Relaxed structures: CH3N3O2S

Hydrostatic pressure was applied to CH3N3O2S. The atoms and the lattice relaxed at each pressure.

CH3N3O2S (P-1), relaxed in r2SCAN+D3(BJ):
{"group": "P-1", "cell": {"a": 5.597, "b": 5.938, "c": 7.407, "alpha": 72.71, "beta": 71.74, "gamma": 89.74}, "sites": [["C", "2i", 0.2218, 0.171, 0.6263], ["H", "2i", 0.0848, 0.1846, 0.5476], ["H", "2i", 0.2077, 0.9937, 0.7293], ["H", "2i", 0.4123, 0.2273, 0.5213], ["N", "2i", 0.3473, 0.1196, 0.1736], ["N", "2i", 0.3603, 0.2363, 0.0195], ["N", "2i", 0.3947, 0.3729, 0.8497], ["O", "2i", 0.0832, 0.7198, 0.0681], ["O", "2i", 0.1664, 0.6065, 0.6308], ["S", "2i", 0.1437, 0.3705, 0.7641]]}

CH3N3O2S (P-1), relaxed in rVV10:
{"group": "P-1", "cell": {"a": 5.634, "b": 5.958, "c": 7.4, "alpha": 72.1, "beta": 71.83, "gamma": 89.93}, "sites": [["C", "2i", 0.2232, 0.1709, 0.6238], ["H", "2i", 0.0882, 0.1868, 0.5422], ["H", "2i", 0.206, 0.9919, 0.7295], ["H", "2i", 0.4153, 0.228, 0.52], ["N", "2i", 0.3482, 0.1138, 0.18], ["N", "2i", 0.3623, 0.2342, 0.0232], ["N", "2i", 0.3983, 0.3748, 0.8509], ["O", "2i", 0.0858, 0.7211, 0.0667], ["O", "2i", 0.1686, 0.6122, 0.626], ["S", "2i", 0.1435, 0.3718, 0.7627]]}

CH3N3O2S (P-1), relaxed in HSE06+D3(BJ):
{"group": "P-1", "cell": {"a": 5.64, "b": 6.01, "c": 7.516, "alpha": 71.78, "beta": 71.78, "gamma": 89.39}, "sites": [["C", "2i", 0.2213, 0.177, 0.6274], ["H", "2i", 0.0858, 0.1939, 0.5488], ["H", "2i", 0.2063, 0.9994, 0.7291], ["H", "2i", 0.4105, 0.2324, 0.5238], ["N", "2i", 0.3434, 0.1271, 0.1707], ["N", "2i", 0.3562, 0.2388, 0.0178], ["N", "2i", 0.3902, 0.3705, 0.8478], ["O", "2i", 0.0798, 0.7192, 0.0719], ["O", "2i", 0.1668, 0.6058, 0.6314], ["S", "2i", 0.1452, 0.3712, 0.7633]]}

CH3N3O2S (P-1), at 0.5 GPa, relaxed in r2SCAN+D3(BJ):
{"group": "P-1", "cell": {"a": 5.547, "b": 5.855, "c": 7.345, "alpha": 72.54, "beta": 71.25, "gamma": 89.34}, "sites": [["C", "2i", 0.2233, 0.1662, 0.6247], ["H", "2i", 0.085, 0.179, 0.5462], ["H", "2i", 0.2093, 0.9871, 0.7302], ["H", "2i", 0.4159, 0.2226, 0.5177], ["N", "2i", 0.3459, 0.1195, 0.1755], ["N", "2i", 0.3605, 0.2367, 0.0191], ["N", "2i", 0.3968, 0.3739, 0.8467], ["O", "2i", 0.0861, 0.7192, 0.0677], ["O", "2i", 0.1665, 0.6094, 0.6254], ["S", "2i", 0.1437, 0.3705, 0.7615]]}

CH3N3O2S (P-1), at 0.5 GPa, relaxed in rVV10:
{"group": "P-1", "cell": {"a": 5.585, "b": 5.885, "c": 7.342, "alpha": 72.11, "beta": 71.4, "gamma": 89.71}, "sites": [["C", "2i", 0.2239, 0.1671, 0.6221], ["H", "2i", 0.0875, 0.1826, 0.5408], ["H", "2i", 0.2067, 0.9866, 0.7294], ["H", "2i", 0.4181, 0.2246, 0.5165], ["N", "2i", 0.3473, 0.1131, 0.1816], ["N", "2i", 0.3629, 0.2342, 0.023], ["N", "2i", 0.4004, 0.3753, 0.8486], ["O", "2i", 0.0886, 0.7214, 0.0654], ["O", "2i", 0.1683, 0.6143, 0.6227], ["S", "2i", 0.1432, 0.3715, 0.7612]]}

CH3N3O2S (P-1), at 0.5 GPa, relaxed in HSE06+D3(BJ):
{"group": "P-1", "cell": {"a": 5.579, "b": 5.911, "c": 7.436, "alpha": 71.77, "beta": 71.39, "gamma": 89.14}, "sites": [["C", "2i", 0.2224, 0.1726, 0.6257], ["H", "2i", 0.0857, 0.1897, 0.5466], ["H", "2i", 0.2069, 0.9925, 0.7293], ["H", "2i", 0.4143, 0.2282, 0.5205], ["N", "2i", 0.3429, 0.1258, 0.1742], ["N", "2i", 0.357, 0.2383, 0.019], ["N", "2i", 0.3926, 0.3707, 0.8465], ["O", "2i", 0.0831, 0.7197, 0.0702], ["O", "2i", 0.1668, 0.6091, 0.6281], ["S", "2i", 0.1451, 0.3709, 0.7622]]}

CH3N3O2S (P-1), at 1 GPa, relaxed in r2SCAN+D3(BJ):
{"group": "P-1", "cell": {"a": 5.515, "b": 5.773, "c": 7.33, "alpha": 72.14, "beta": 70.52, "gamma": 88.6}, "sites": [["C", "2i", 0.2252, 0.1598, 0.6241], ["H", "2i", 0.0856, 0.1706, 0.5469], ["H", "2i", 0.212, 0.9795, 0.7327], ["H", "2i", 0.4194, 0.216, 0.5148], ["N", "2i", 0.3435, 0.1227, 0.1747], ["N", "2i", 0.3598, 0.2392, 0.0161], ["N", "2i", 0.3979, 0.3754, 0.841], ["O", "2i", 0.0889, 0.7172, 0.0691], ["O", "2i", 0.1667, 0.6121, 0.6175], ["S", "2i", 0.1437, 0.3707, 0.7574]]}

CH3N3O2S (P-1), at 1 GPa, relaxed in rVV10:
{"group": "P-1", "cell": {"a": 5.547, "b": 5.82, "c": 7.309, "alpha": 71.94, "beta": 70.94, "gamma": 89.27}, "sites": [["C", "2i", 0.2254, 0.1625, 0.6217], ["H", "2i", 0.0881, 0.1767, 0.5408], ["H", "2i", 0.2082, 0.9809, 0.7314], ["H", "2i", 0.4212, 0.2196, 0.5146], ["N", "2i", 0.3456, 0.114, 0.182], ["N", "2i", 0.3627, 0.2354, 0.0217], ["N", "2i", 0.4016, 0.3768, 0.8454], ["O", "2i", 0.091, 0.72, 0.0657], ["O", "2i", 0.1683, 0.6164, 0.6174], ["S", "2i", 0.1432, 0.3717, 0.7587]]}

CH3N3O2S (P-1), at 1 GPa, relaxed in HSE06+D3(BJ):
{"group": "P-1", "cell": {"a": 5.535, "b": 5.827, "c": 7.394, "alpha": 71.62, "beta": 70.79, "gamma": 88.64}, "sites": [["C", "2i", 0.2237, 0.1666, 0.6247], ["H", "2i", 0.0856, 0.1824, 0.5463], ["H", "2i", 0.2085, 0.9851, 0.7309], ["H", "2i", 0.4176, 0.222, 0.5175], ["N", "2i", 0.3419, 0.1276, 0.1743], ["N", "2i", 0.3574, 0.2397, 0.0172], ["N", "2i", 0.3945, 0.3717, 0.8424], ["O", "2i", 0.0859, 0.7185, 0.0704], ["O", "2i", 0.1669, 0.6114, 0.6222], ["S", "2i", 0.145, 0.3707, 0.7592]]}

CH3N3O2S (P-1), at 1.5 GPa, relaxed in r2SCAN+D3(BJ):
{"group": "P-1", "cell": {"a": 5.476, "b": 5.729, "c": 7.277, "alpha": 72.14, "beta": 70.39, "gamma": 88.58}, "sites": [["C", "2i", 0.2259, 0.1579, 0.623], ["H", "2i", 0.0853, 0.1684, 0.5456], ["H", "2i", 0.2127, 0.9766, 0.7327], ["H", "2i", 0.4216, 0.2147, 0.5126], ["N", "2i", 0.3431, 0.121, 0.177], ["N", "2i", 0.3604, 0.2386, 0.0171], ["N", "2i", 0.3994, 0.376, 0.8407], ["O", "2i", 0.0908, 0.7178, 0.0679], ["O", "2i", 0.1665, 0.6136, 0.6157], ["S", "2i", 0.1436, 0.3706, 0.7568]]}

CH3N3O2S (P-1), at 1.5 GPa, relaxed in rVV10:
{"group": "P-1", "cell": {"a": 5.513, "b": 5.777, "c": 7.254, "alpha": 71.97, "beta": 70.9, "gamma": 89.34}, "sites": [["C", "2i", 0.2258, 0.1608, 0.6208], ["H", "2i", 0.0876, 0.1746, 0.5394], ["H", "2i", 0.2084, 0.9782, 0.7316], ["H", "2i", 0.4229, 0.2183, 0.5127], ["N", "2i", 0.3456, 0.1115, 0.1839], ["N", "2i", 0.3633, 0.2346, 0.0226], ["N", "2i", 0.4029, 0.3778, 0.8453], ["O", "2i", 0.0925, 0.7203, 0.0649], ["O", "2i", 0.1686, 0.618, 0.6154], ["S", "2i", 0.1433, 0.3718, 0.7581]]}

CH3N3O2S (P-1), at 1.5 GPa, relaxed in HSE06+D3(BJ):
{"group": "P-1", "cell": {"a": 5.495, "b": 5.775, "c": 7.33, "alpha": 71.66, "beta": 70.66, "gamma": 88.65}, "sites": [["C", "2i", 0.2242, 0.1645, 0.6234], ["H", "2i", 0.085, 0.1801, 0.5447], ["H", "2i", 0.2088, 0.9817, 0.7308], ["H", "2i", 0.4197, 0.2204, 0.515], ["N", "2i", 0.342, 0.125, 0.1767], ["N", "2i", 0.3583, 0.2387, 0.0184], ["N", "2i", 0.3961, 0.3725, 0.8422], ["O", "2i", 0.0879, 0.7191, 0.069], ["O", "2i", 0.1669, 0.6132, 0.6204], ["S", "2i", 0.145, 0.3706, 0.7587]]}
